Relaxed structures: Al6As5Sb

In Al6As5Sb, one As atom in 20 (site 3 of 3) was replaced by P, Ge or Te. All runs used one cell of 48 atoms, in which the atoms and the lattice relaxed.

P substituting for As (site 3 of 3) in Al6As5Sb (P-4m2), 1 in 20, relaxed in r2SCAN:
{"group": "I-4m2", "cell": {"a": 8.141, "c": 34.463}, "sites": [["Al", "8i", 0, 0.2447, 0.9606], ["Al", "8i", 0, 0.2496, 0.2975], ["Al", "8i", 0, 0.25, 0.1213], ["Al", "8i", 0, 0.25, 0.7974], ["Al", "8i", 0, 0.2504, 0.4596], ["Al", "8i", 0, 0.2513, 0.6209], ["As", "2b", 0, 0, 0.5], ["As", "4e", 0, 0, 0.1619], ["As", "4e", 0, 0, 0.3386], ["As", "4f", 0, 0.5, 0.1619], ["As", "4f", 0, 0.5, 0.5001], ["As", "4f", 0, 0.5, 0.6619], ["As", "16j", 0.2489, 0.249, 0.9195], ["P", "2a", 0, 0, 0], ["Sb", "8h", 0.2499, 0.2501, 0.25]]}

P substituting for As (site 3 of 3) in Al6As5Sb (P-4m2), 1 in 20, relaxed in PBEsol:
{"group": "I-4m2", "cell": {"a": 8.136, "c": 34.396}, "sites": [["Al", "8i", 0, 0.2444, 0.9607], ["Al", "8i", 0, 0.2494, 0.2975], ["Al", "8i", 0, 0.25, 0.7974], ["Al", "8i", 0, 0.25, 0.1213], ["Al", "8i", 0, 0.2505, 0.4596], ["Al", "8i", 0, 0.2514, 0.6208], ["As", "2b", 0, 0, 0.5], ["As", "4e", 0, 0, 0.162], ["As", "4e", 0, 0, 0.3387], ["As", "4f", 0, 0.5, 0.1619], ["As", "4f", 0, 0.5, 0.5001], ["As", "4f", 0, 0.5, 0.6619], ["As", "16j", 0.2488, 0.2489, 0.9195], ["P", "2a", 0, 0, 0], ["Sb", "8h", 0.2499, 0.2501, 0.25]]}

Ge substituting for As (site 3 of 3) in Al6As5Sb (P-4m2), 1 in 20, relaxed in r2SCAN:
{"group": "I-4m2", "cell": {"a": 8.134, "c": 34.759}, "sites": [["Al", "8i", 0, 0.247, 0.9594], ["Al", "8i", 0, 0.2484, 0.6217], ["Al", "8i", 0, 0.2499, 0.7977], ["Al", "8i", 0, 0.2505, 0.2975], ["Al", "8i", 0, 0.2506, 0.1211], ["Al", "8i", 0, 0.2507, 0.4597], ["As", "2b", 0, 0, 0.5], ["As", "4e", 0, 0, 0.1619], ["As", "4e", 0, 0, 0.3373], ["As", "4f", 0, 0.5, 0.1622], ["As", "4f", 0, 0.5, 0.5003], ["As", "4f", 0, 0.5, 0.662], ["As", "16j", 0.2486, 0.2491, 0.5814], ["Ge", "2a", 0, 0, 0], ["Sb", "8h", 0.2498, 0.2502, 0.75]]}

Ge substituting for As (site 3 of 3) in Al6As5Sb (P-4m2), 1 in 20, relaxed in PBEsol:
{"group": "I-4m2", "cell": {"a": 8.126, "c": 34.703}, "sites": [["Al", "8i", 0, 0.2468, 0.9595], ["Al", "8i", 0, 0.2481, 0.6217], ["Al", "8i", 0, 0.2499, 0.7978], ["Al", "8i", 0, 0.2506, 0.121], ["Al", "8i", 0, 0.2506, 0.2975], ["Al", "8i", 0, 0.2509, 0.4597], ["As", "2b", 0, 0, 0.5], ["As", "4e", 0, 0, 0.1618], ["As", "4e", 0, 0, 0.3372], ["As", "4f", 0, 0.5, 0.1621], ["As", "4f", 0, 0.5, 0.5004], ["As", "4f", 0, 0.5, 0.662], ["As", "16j", 0.2484, 0.2492, 0.5813], ["Ge", "2a", 0, 0, 0], ["Sb", "8h", 0.2497, 0.2503, 0.75]]}

Te substituting for As (site 3 of 3) in Al6As5Sb (P-4m2), 1 in 20, relaxed in r2SCAN:
{"group": "I-4m2", "cell": {"a": 8.185, "c": 34.544}, "sites": [["Al", "8i", 0, 0.2475, 0.4593], ["Al", "8i", 0, 0.2484, 0.6228], ["Al", "8i", 0, 0.2499, 0.1223], ["Al", "8i", 0, 0.25, 0.7972], ["Al", "8i", 0, 0.2506, 0.297], ["Al", "8i", 0, 0.2713, 0.9555], ["As", "2b", 0, 0, 0.5], ["As", "4e", 0, 0, 0.1623], ["As", "4e", 0, 0, 0.337], ["As", "4f", 0, 0.5, 0.0009], ["As", "4f", 0, 0.5, 0.1623], ["As", "4f", 0, 0.5, 0.6624], ["As", "16j", 0.2469, 0.249, 0.4181], ["Sb", "8h", 0.25, 0.25, 0.75], ["Te", "2a", 0, 0, 0]]}

Te substituting for As (site 3 of 3) in Al6As5Sb (P-4m2), 1 in 20, relaxed in PBEsol:
{"group": "I-4m2", "cell": {"a": 8.177, "c": 34.486}, "sites": [["Al", "8i", 0, 0.2472, 0.4593], ["Al", "8i", 0, 0.2483, 0.6228], ["Al", "8i", 0, 0.2496, 0.1224], ["Al", "8i", 0, 0.2503, 0.7971], ["Al", "8i", 0, 0.2507, 0.297], ["Al", "8i", 0, 0.2711, 0.9554], ["As", "2b", 0, 0, 0.5], ["As", "4e", 0, 0, 0.1625], ["As", "4e", 0, 0, 0.3369], ["As", "4f", 0, 0.5, 0.0011], ["As", "4f", 0, 0.5, 0.1624], ["As", "4f", 0, 0.5, 0.6624], ["As", "16j", 0.2467, 0.2492, 0.418], ["Sb", "8h", 0.2499, 0.2501, 0.75], ["Te", "2a", 0, 0, 0]]}
